Relaxed structures: CdTeMoO6

In a sheet of CdTeMoO6, every Cd atom was replaced by Cu or Zn. Each began in the structure of CdTeMoO6, and the atoms and the in-plane lattice relaxed within its symmetry.

A sheet of CuTeMoO6, spin-polarized, unstable to distortion according to a learned potential, relaxed in r2SCAN (VASP):
18
Lattice="0 5.1453 0 -5.1453 0 0 0 0 20.6055" pbc="T T F"
O -4.165 1.593 6.507
O -0.98 3.553 6.507
Mo 0 2.573 7.513
Te -2.573 0 8.181
O -1.129 1.444 8.451
O -4.016 3.702 8.451
O -3.579 1.006 9.471
O -1.566 4.139 9.471
Cu 0 0 10.303
Cu -2.573 2.573 10.303
O -1.006 1.566 11.135
O -4.139 3.579 11.135
O -3.702 1.129 12.154
O -1.444 4.016 12.154
Te 0 2.573 12.425
Mo -2.573 0 13.093
O -1.593 0.98 14.098
O -3.553 4.165 14.098

A sheet of CuTeMoO6, spin-polarized, unstable to distortion according to a learned potential, relaxed in PBEsol (VASP):
18
Lattice="0 5.1283 0 -5.1283 0 0 0 0 20.6055" pbc="T T F"
O -4.143 1.579 6.529
O -0.985 3.549 6.529
Mo 0 2.564 7.535
Te -2.564 0 8.159
O -1.125 1.439 8.465
O -4.003 3.69 8.465
O -3.586 1.021 9.461
O -1.543 4.107 9.461
Cu 0 0 10.303
Cu -2.564 2.564 10.303
O -1.021 1.543 11.144
O -4.107 3.586 11.144
O -3.69 1.125 12.14
O -1.439 4.003 12.14
Te 0 2.564 12.447
Mo -2.564 0 13.07
O -1.579 0.985 14.077
O -3.549 4.143 14.077

A sheet of ZnTeMoO6, unstable to distortion according to a learned potential, relaxed in r2SCAN (VASP):
18
Lattice="0 5.1377 0 -5.1377 0 0 0 0 20.6144" pbc="T T F"
O -4.168 1.599 6.501
O -0.97 3.539 6.501
Mo 0 2.569 7.524
Te -2.569 0 8.115
O -1.131 1.438 8.466
O -4.007 3.7 8.466
O -3.585 1.016 9.377
O -1.553 4.122 9.377
Zn 0 0 10.307
Zn -2.569 2.569 10.307
O -1.016 1.553 11.237
O -4.122 3.585 11.237
O -3.7 1.131 12.149
O -1.438 4.007 12.149
Te 0 2.569 12.5
Mo -2.569 0 13.091
O -1.599 0.97 14.114
O -3.539 4.168 14.114

A sheet of ZnTeMoO6, unstable to distortion according to a learned potential, relaxed in PBEsol (VASP):
18
Lattice="0 5.124 0 -5.124 0 0 0 0 20.6144" pbc="T T F"
O -4.149 1.587 6.521
O -0.975 3.537 6.521
Mo 0 2.562 7.544
Te -2.562 0 8.1
O -1.129 1.433 8.476
O -3.995 3.691 8.476
O -3.59 1.028 9.374
O -1.534 4.096 9.374
Zn 0 0 10.307
Zn -2.562 2.562 10.307
O -1.028 1.534 11.24
O -4.096 3.59 11.24
O -3.691 1.129 12.139
O -1.433 3.995 12.139
Te 0 2.562 12.515
Mo -2.562 0 13.07
O -1.587 0.975 14.093
O -3.537 4.149 14.093

A sheet of ZnTeMoO6, held on the lattice of CdTeMoO6, relaxed in r2SCAN (VASP):
18
Lattice="0 5.2781 0 -5.2781 0 0 0 0 20.8565" pbc="T T F"
O -4.311 1.672 6.691
O -0.967 3.606 6.691
Mo 0 2.639 7.715
Te -2.639 0 8.284
O -1.169 1.47 8.604
O -4.109 3.808 8.604
O -3.665 1.026 9.529
O -1.613 4.252 9.529
Zn 0 0 10.428
Zn -2.639 2.639 10.428
O -1.026 1.613 11.327
O -4.252 3.665 11.327
O -3.808 1.169 12.252
O -1.47 4.109 12.252
Te 0 2.639 12.572
Mo -2.639 0 13.142
O -1.672 0.967 14.165
O -3.606 4.311 14.165

A sheet of ZnTeMoO6, held on the lattice of CdTeMoO6, relaxed in PBEsol (VASP):
18
Lattice="0 5.254 0 -5.254 0 0 0 0 20.8565" pbc="T T F"
O -4.283 1.656 6.701
O -0.971 3.598 6.701
Mo 0 2.627 7.725
Te -2.627 0 8.271
O -1.165 1.463 8.607
O -4.09 3.792 8.607
O -3.665 1.038 9.527
O -1.589 4.216 9.527
Zn 0 0 10.428
Zn -2.627 2.627 10.428
O -1.038 1.589 11.329
O -4.216 3.665 11.329
O -3.792 1.165 12.25
O -1.463 4.09 12.25
Te 0 2.627 12.586
Mo -2.627 0 13.132
O -1.656 0.971 14.155
O -3.598 4.283 14.155
